Crystal record: Na2ScFeF7 (Imma)

The starting structure is that of Na2MgScF7 (Imma), with Mg replaced by Fe.

Method
VASP relaxed the atoms and the lattice in PBE+U, with PBE PAW potentials (F, Na_pv, Sc_sv, Fe_pv), a 520 eV cutoff, Gaussian smearing of 0.05 eV, U = 5.3 eV on Fe d and 4×4×4 k-points along the computed cell's own vectors. r2SCAN was run once at that geometry, with no U, from the same starting spins. The spins are collinear and spin–orbit coupling is left out, so no moment has an orbital part. An atom's moment is the part within a sphere round it, so the atoms' moments needn't add up to the cell's. In a test, such moments on V to Ni lay typically 0.2 to 0.4 μB from measured ordered moments. In a test, a search of spin orders like the one below ended with antiparallel spins for three in four known antiferromagnets, and with parallel ones for seven in eight ferromagnets.

Computing times, on virtual CPUs of a shared server
Method | k-points | Work | Runs | Total CPU time
PBE+U (VASP) | 4×4×4 | 1 cell of 22 atoms, relaxed | 5 | 5.5 h
r2SCAN (VASP) | 4×4×4 | 1 cell of 22 atoms, fixed geometry | 1 | 98 min
A total includes any relaxation, mostly from another method's geometry, and further runs for band edges, spin states, other properties or references, whose cells and meshes can differ.

The PBE+U formation energy is against the pure elements, each relaxed by the same method but with no U on Fe. It includes the fitted corrections of Wang et al. (2021) that the Materials Project uses: −0.462 eV for each F and −2.256 eV for each Fe. In a test on known compounds, such values lay typically 0.05 eV per atom from measured enthalpies, and over 0.18 in one case of ten. It doesn't show whether the crystal is stable against other compounds.

Structure
The crystal is orthorhombic (Imma). Its 22-atom cell in extended XYZ format, in Å:
22
Lattice="-3.7333 5.4109 3.8784 3.7333 -5.4109 3.8784 3.7333 5.4109 -3.8784" pbc="T T T"
F 3.733 0.977 1.823
F 3.733 4.434 1.823
F 5.257 1.261 -0.45
F 2.21 4.15 -0.45
F 1.524 -1.261 3.428
F 2.21 1.261 -0.45
F 1.524 4.15 4.329
F 2.21 6.672 0.45
F 1.524 1.261 4.329
F -1.524 4.15 4.329
F 3.733 -2.705 2.668
F 0 4.434 2.055
F 0 0.977 2.055
F 0 8.116 1.21
Na 0 5.411 0
Na 0 0 0
Na 1.867 2.705 1.939
Na -1.867 2.705 1.939
Sc 3.733 0 0
Sc 0 0 3.878
Fe 1.867 2.705 -1.939
Fe 1.867 -2.705 1.939

Spin moments in μB, in the same order of atoms:
PBE+U: 0.00 0.00 −0.02 0.02 −0.02 0.02 0.02 −0.02 0.02 −0.02 0.00 0.00 0.00 0.00 0.00 0.00 0.00 0.00 0.00 0.00 3.78 −3.78
r2SCAN: 0.00 0.00 −0.02 0.02 −0.02 0.02 0.02 −0.02 0.02 −0.02 0.00 0.00 0.00 0.00 0.00 0.00 0.00 0.00 0.00 0.00 3.69 −3.69

Results
Net spin moment of the 22-atom cell: PBE+U gives 0.00 μB, r2SCAN gives 0.00 μB
Formation energy: PBE+U gives −3.369 eV/atom
Volume: PBE+U gives 14.24 Å³ per atom

In PBE+U the state given has antiparallel spins that cancel, and a gap at the computed k-points. Its spins started with sizes of 5 μB on Fe. The crystal was first relaxed from a start with parallel spins, and one other pattern of signs was then tried at that geometry. That lay 9 meV per atom of Fe below the first state, so it was relaxed in its turn and is the one given. The first had parallel spins, with a net moment of 8.00 μB for this cell. So small a difference leaves the true order open. The relaxation kept the symmetry of the atoms and their starting spins. Any distortions of under 0.02 Å were then averaged out.